Orthorhombic CsNSe from first principles

CsNSe was derived from CsNO (Amm2; itself made from CsO2 by substitution) by replacing O by Se.

The geometry is from r2SCAN (our DFT code, 500 eV cutoff) under symmetry constraints. Values from PBEsol (our DFT code), r2SCAN+D4 (VASP) and PBEsol+D3(BJ) (VASP) follow a separate relaxation.

Computing times, on virtual CPUs of a shared Intel Xeon (Granite Rapids) server
Method | k-points | One run
r2SCAN (our DFT code) | 10×9×9 | 2.6 min on 1 CPU
r2SCAN (VASP) | 10×9×9 | not given
PBEsol (our DFT code) | 10×9×9 | 81 s on 1 CPU
PBEsol+D3(BJ) (VASP) | 10×9×9 | not given
r2SCAN+D4 (VASP) | 10×9×9 | not given
HSE03 (our DFT code) | 6×5×5 | 3.3 min on 1 CPU
One run is the wall time to compute the 3-atom cell from scratch, at fixed geometry with those k-points, plus any analysis of its bands, orbitals and charges, which differs between methods.

A machine-learned potential finds that this structure, once disturbed, distorts and gains at least 54 meV per atom. The Fermi velocity is from interpolated bands, which at times puts it 10 to 20% too low. The density of states is a broadened average over interpolated bands, and can be 20% or more from the value at the Fermi level itself.

Orthorhombic, Amm2 (No. 38), with a = 3.769 Å, b = 6.134 Å, c = 7.344 Å
N 2b (1/2, 0, 0.133)
Se 2b (1/2, 0, 0.900)
Cs 2a (0, 0, 0.468)

Property | r2SCAN | PBEsol | r2SCAN+D4 | PBEsol+D3(BJ)
Formation energy (eV/atom) | 0.203 | 0.232 | 0.163 | 0.140
Volume per atom (Å³) | 28.30 | 26.40 | 27.82 | 24.79
Density of states at E_F (states/eV per atom) | 0.88 | 0.81 | 0.86 | 0.73
Highest phonon at Γ (cm⁻¹) | 872 | 858 | n/a | n/a
Mean Fermi velocity (10⁵ m/s) | 3.2 | 3.4 | 3.3 | 3.7

It has no band gap in r2SCAN, and the states at the Fermi level are mainly N p and Se p. The machine-learned potential MACE-MPA-0 has no result, as it relaxes the crystal to another structure.

At 0 K, r2SCAN finds no imaginary vibration at the zone centre, though PBEsol finds almost no stiffness against one strain. In r2SCAN it is unstable against its elements.